Relaxed structures: BaAuGe3

In BaAuGe3, every Au atom was replaced by Cu or Ag. Each began in the structure of BaAuGe3, and the atoms and the lattice relaxed within its symmetry.

BaAuGe3 (I4mm), relaxed in LDA (VASP):
{"group": "I4mm", "cell": {"a": 4.622, "c": 10.133}, "sites": [["Au", "2a", 0, 0, 0.6415], ["Ba", "2a", 0, 0, 0.0008], ["Ge", "2a", 0, 0, 0.3877], ["Ge", "4b", 0, 0.5, 0.2561]]}

BaAuGe3 (I4mm), relaxed in r2SCAN+SOC (our DFT code):
{"group": "I4mm", "cell": {"a": 4.685, "c": 10.307}, "sites": [["Au", "2a", 0, 0, 0.6427], ["Ba", "2a", 0, 0, 0.0013], ["Ge", "2a", 0, 0, 0.3865], ["Ge", "4b", 0, 0.5, 0.2558]]}

BaAuGe3 (I4mm), relaxed in HSE12 (our DFT code):
{"group": "I4mm", "cell": {"a": 4.653, "c": 10.396}, "sites": [["Au", "2a", 0, 0, 0.6409], ["Ba", "2a", 0, 0, 0.0007], ["Ge", "2a", 0, 0, 0.3869], ["Ge", "4b", 0, 0.5, 0.2568]]}

BaAuGe3 (I4mm), relaxed in rev-vdW-DF2 (CP2K):
{"group": "I4mm", "cell": {"a": 4.76, "c": 10.486}, "sites": [["Au", "2a", 0, 0, 0.641], ["Ba", "2a", 0, 0, 0.0027], ["Ge", "2a", 0, 0, 0.3884], ["Ge", "4b", 0, 0.5, 0.2551]]}

BaCuGe3 (I4mm), relaxed in LDA (VASP):
{"group": "I4mm", "cell": {"a": 4.485, "c": 9.974}, "sites": [["Ba", "2a", 0, 0, 0.0001], ["Cu", "2a", 0, 0, 0.6443], ["Ge", "2a", 0, 0, 0.3961], ["Ge", "4b", 0, 0.5, 0.2508]]}

BaCuGe3 (I4mm), relaxed in HSE12 (our DFT code):
{"group": "I4mm", "cell": {"a": 4.532, "c": 10.321}, "sites": [["Ba", "2a", 0, 0, 0.0022], ["Cu", "2a", 0, 0, 0.6415], ["Ge", "2a", 0, 0, 0.3916], ["Ge", "4b", 0, 0.5, 0.2534]]}

BaCuGe3 (I4mm), relaxed in rev-vdW-DF2 (CP2K):
{"group": "I4mm", "cell": {"a": 4.653, "c": 10.315}, "sites": [["Ba", "2a", 0, 0, 0.0014], ["Cu", "2a", 0, 0, 0.6447], ["Ge", "2a", 0, 0, 0.3953], ["Ge", "4b", 0, 0.5, 0.2504]]}

BaAgGe3 (I4mm), relaxed in r2SCAN (our DFT code):
{"group": "I4mm", "cell": {"a": 4.672, "c": 10.556}, "sites": [["Ag", "2a", 0, 0, 0.6387], ["Ba", "2a", 0, 0, 0.0033], ["Ge", "2a", 0, 0, 0.3851], ["Ge", "4b", 0, 0.5, 0.2575]]}

BaAgGe3 (I4mm), relaxed in LDA (VASP):
{"group": "I4mm", "cell": {"a": 4.603, "c": 10.26}, "sites": [["Ag", "2a", 0, 0, 0.6391], ["Ba", "2a", 0, 0, 0.0019], ["Ge", "2a", 0, 0, 0.3874], ["Ge", "4b", 0, 0.5, 0.2568]]}

BaAgGe3 (I4mm), relaxed in r2SCAN+SOC (our DFT code):
{"group": "I4mm", "cell": {"a": 4.677, "c": 10.531}, "sites": [["Ag", "2a", 0, 0, 0.6389], ["Ba", "2a", 0, 0, 0.0033], ["Ge", "2a", 0, 0, 0.3849], ["Ge", "4b", 0, 0.5, 0.2575]]}

BaAgGe3 (I4mm), relaxed in HSE06 (our DFT code):
{"group": "I4mm", "cell": {"a": 4.644, "c": 10.681}, "sites": [["Ag", "2a", 0, 0, 0.6361], ["Ba", "2a", 0, 0, 0.003], ["Ge", "2a", 0, 0, 0.3856], ["Ge", "4b", 0, 0.5, 0.2587]]}

BaAgGe3 (I4mm), relaxed in HSE12 (our DFT code):
{"group": "I4mm", "cell": {"a": 4.632, "c": 10.694}, "sites": [["Ag", "2a", 0, 0, 0.6355], ["Ba", "2a", 0, 0, 0.0032], ["Ge", "2a", 0, 0, 0.3855], ["Ge", "4b", 0, 0.5, 0.2589]]}

BaAgGe3 (I4mm), relaxed in rev-vdW-DF2 (CP2K):
{"group": "I4mm", "cell": {"a": 4.758, "c": 10.683}, "sites": [["Ag", "2a", 0, 0, 0.6373], ["Ba", "2a", 0, 0, 0.0048], ["Ge", "2a", 0, 0, 0.3868], ["Ge", "4b", 0, 0.5, 0.2566]]}

BaCuGe3 (I4mm), held on the lattice of BaAuGe3, relaxed in r2SCAN (our DFT code):
{"group": "I4mm", "cell": {"a": 4.689, "c": 10.337}, "sites": [["Ba", "2a", 0, 0, 0.001], ["Cu", "2a", 0, 0, 0.6481], ["Ge", "2a", 0, 0, 0.3907], ["Ge", "4b", 0, 0.5, 0.2511]]}

BaCuGe3 (I4mm), held on the lattice of BaAuGe3, relaxed in PBEsol (our DFT code):
{"group": "I4mm", "cell": {"a": 4.646, "c": 10.22}, "sites": [["Ba", "2a", 0, 0, 0.0003], ["Cu", "2a", 0, 0, 0.6466], ["Ge", "2a", 0, 0, 0.3933], ["Ge", "4b", 0, 0.5, 0.2509]]}

BaCuGe3 (I4mm), held on the lattice of BaAuGe3, relaxed in LDA (VASP):
{"group": "I4mm", "cell": {"a": 4.622, "c": 10.132}, "sites": [["Ba", "2a", 0, 0, 0.9999], ["Cu", "2a", 0, 0, 0.6468], ["Ge", "2a", 0, 0, 0.3944], ["Ge", "4b", 0, 0.5, 0.2505]]}

BaCuGe3 (I4mm), held on the lattice of BaAuGe3, relaxed in r2SCAN+SOC (our DFT code):
{"group": "I4mm", "cell": {"a": 4.686, "c": 10.303}, "sites": [["Ba", "2a", 0, 0, 0.0011], ["Cu", "2a", 0, 0, 0.6479], ["Ge", "2a", 0, 0, 0.3909], ["Ge", "4b", 0, 0.5, 0.2511]]}

BaCuGe3 (I4mm), held on the lattice of BaAuGe3, relaxed in HSE06 (our DFT code):
{"group": "I4mm", "cell": {"a": 4.664, "c": 10.395}, "sites": [["Ba", "2a", 0, 0, 0.0019], ["Cu", "2a", 0, 0, 0.6445], ["Ge", "2a", 0, 0, 0.3902], ["Ge", "4b", 0, 0.5, 0.2528]]}

BaCuGe3 (I4mm), held on the lattice of BaAuGe3, relaxed in HSE12 (our DFT code):
{"group": "I4mm", "cell": {"a": 4.654, "c": 10.396}, "sites": [["Ba", "2a", 0, 0, 0.0023], ["Cu", "2a", 0, 0, 0.6436], ["Ge", "2a", 0, 0, 0.39], ["Ge", "4b", 0, 0.5, 0.2531]]}

BaCuGe3 (I4mm), held on the lattice of BaAuGe3, relaxed in rev-vdW-DF2 (CP2K):
{"group": "I4mm", "cell": {"a": 4.759, "c": 10.487}, "sites": [["Ba", "2a", 0, 0, 0.0014], ["Cu", "2a", 0, 0, 0.6465], ["Ge", "2a", 0, 0, 0.394], ["Ge", "4b", 0, 0.5, 0.2501]]}
